Hf2WNb2N5 (Immm)

This crystal was modelled from Hf2TiNb2N5 (Immm; itself made from HfN by substitution) by replacing Ti by W.

How was it computed?
VASP relaxed the cell in PBEsol, with PBE PAW potentials (N, Nb_sv, Hf_pv, W_sv), a 520 eV cutoff, Gaussian smearing of 0.1 eV. A copy was also relaxed with the machine-learned potential SevenNet-0.

Computing times, on virtual CPUs of a shared server
Method | k-points | One run
PBEsol (VASP) | 10×10×10 | 2.3 min on 6 CPUs
LAK (VASP) | 10×10×10 | 5.7 min on 8 CPUs
SevenNet-0 | n/a | under 1 s on 1 CPU
One run is the wall time to compute the 10-atom cell from scratch, at fixed geometry with those k-points, plus any analysis of its bands, orbitals and charges, which differs between methods.

A machine-learned potential finds that this structure, once disturbed, distorts and gains at least 63 meV per atom. The density of states is a broadened average over interpolated bands, and can be 20% or more from the value at the Fermi level itself.

Where are the atoms?
The crystal is orthorhombic (Immm). Its primitive cell in extended XYZ format, in Å:
10
Lattice="0 -3.114 0 0 0 4.4048 -7.8021 1.557 -2.2024" pbc="T T T"
N -1.502 0 2.202
N 0 -1.557 0
N -6.3 -1.557 0
N -4.64 0 2.202
N -3.162 -1.557 0
W 0 -1.557 2.202
Nb -1.562 0 0
Nb -6.24 -1.557 2.202
Hf -4.739 0 0
Hf -3.063 -1.557 2.202

What does the calculation predict?
Property | Method and value
Formation energy (eV/atom) | PBEsol gives −1.281, SevenNet-0 gives −1.070
Volume per atom (Å³) | PBEsol gives 10.70, SevenNet-0 gives 11.17
Density of states at E_F (states/eV per atom) | PBEsol gives 0.40

It has no band gap in PBEsol, and the states at the Fermi level are mainly Nb d and W d.

What is known of its stability?
At 0 K, SevenNet-0 finds it unstable, with imaginary vibration at the zone centre (down to 201i cm⁻¹).